Trigonal Fe6RuIr from first principles

This crystal was built from Fe3Ir (P63/mmc) by making a 2 + 2 superlattice of Ir and Ru (0001) planes.

How was it computed?
We optimised the atoms and lattice with plane-wave r2SCAN in VASP, keeping the symmetry. For comparison we relaxed it with PBEsol (VASP) and the machine-learned potential SevenNet-0.

Computing times, on virtual CPUs of a shared Intel Xeon server
Method | k-points | One run
r2SCAN (VASP) | 8×8×4 | 4.1 min on 4 CPUs
PBEsol (VASP) | 8×8×4 | 99 s on 6 CPUs
TM (VASP) | 8×8×4 | 9.4 min on 2 CPUs
LAK (VASP) | 8×8×4 | 9.8 min on 2 CPUs
SevenNet-0 | n/a | under 1 s on 1 CPU
One run is the wall time to compute the 16-atom cell from scratch, at fixed geometry with those k-points, plus any analysis of its bands, orbitals and charges, which differs between methods.

The properties listed below are for a state with no moment on Fe. The density of states is a broadened average over interpolated bands, and can be 20% or more from the value at the Fermi level itself. A review of the runs doubts the formation energy from r2SCAN (VASP) and TM (VASP), as a missing or small moment may come from starting with too little spin, or none.

What does the calculation predict?
Formation energy (eV/atom): r2SCAN gives 0.468, PBEsol gives −0.041, SevenNet-0 gives −0.083
Volume per atom (Å³): r2SCAN gives 10.94, PBEsol gives 10.82, SevenNet-0 gives 11.98
Bulk modulus (GPa): SevenNet-0 gives 146
Density of states within 0.4 eV of E_F (states/eV per atom): r2SCAN gives 1.19, PBEsol gives 1.21

It has no band gap in r2SCAN, and the states at the Fermi level are mainly Fe d.

What is known of its stability?
At 0 K, SevenNet-0 finds no imaginary vibration in a supercell of 64 atoms. In r2SCAN it is unstable against its elements.

Where are the atoms?
The crystal is trigonal (P-3m1). Its primitive cell in POSCAR format:
Fe6RuIr
1.0
5.0495 0 0
-2.5248 4.373 0
0 0 7.9264
Fe Ru Ir
12 2 2
Direct
0.6807 0.8404 0.3761
0.6805 0.8403 0.874
0.3195 0.1597 0.126
0.3193 0.1596 0.6239
0.8403 0.6805 0.126
0.8404 0.6807 0.6239
0.1596 0.3193 0.3761
0.1597 0.3195 0.874
0.1596 0.8404 0.3761
0.1597 0.8403 0.874
0.8403 0.1597 0.126
0.8404 0.1596 0.6239
0.6667 0.3333 0.3764
0.3333 0.6667 0.6236
0.6667 0.3333 0.8737
0.3333 0.6667 0.1263